Relaxed structures: CaLaAgTe3

Films of CaLaAgTe3 were cut with (001), (010) or (110) faces. Each has the bulk's composition, and bare surfaces. Indices refer to the conventional cell of the ordered crystal (P21/m). The in-plane lattice was held at the bulk's, and all atoms relaxed.

The (001) surface of CaLaAgTe3 (P21/m), 9.5 Å film, relaxed in PBEsol:
12
Lattice="8.8477 0 0 0 4.3273 0 0 0 20.0579" pbc="T T F"
Te 6.669 1.082 6.462
Te 2.132 1.082 6.595
Ca 4.368 3.245 6.907
La 8.846 3.245 7.636
Ag 6.235 1.082 9.2
Te 4.53 3.245 9.979
Te 0.128 1.082 10.079
Ag 7.272 3.245 10.858
La 4.661 1.082 12.422
Ca 0.291 1.082 13.151
Te 2.527 3.245 13.463
Te 6.837 3.245 13.596

The (110) surface of CaLaAgTe3 (P21/m), 7.7 Å film, relaxed in PBEsol:
24
Lattice="9.686 0 0 -1.9132 9.6616 0 0 0 20.2173" pbc="T T F"
Te 4.213 8.364 6.659
Te 0.855 0.459 6.775
La 1.061 7.762 6.981
Ag 6.851 8.116 7.201
Te 2.002 4.882 7.623
Ca 4.998 5.539 7.723
Te 8.25 6.005 8.414
Te 5.665 2.706 8.603
Ca 2.605 2.105 8.725
Ag -1.211 8.814 9.38
La 4.801 9.633 9.575
Te 1.599 8.903 9.739
Te 4.261 6.544 10.479
La 1.059 5.814 10.642
Ag 7.071 6.633 10.838
Ca 5.168 3.68 11.492
Te 2.108 3.08 11.614
Te 7.296 9.442 11.803
Ca 2.775 0.246 12.494
Te 5.771 0.903 12.594
Ag -0.991 7.331 13.017
La 4.798 7.685 13.236
Te 6.918 5.326 13.443
Te 1.647 7.083 13.559
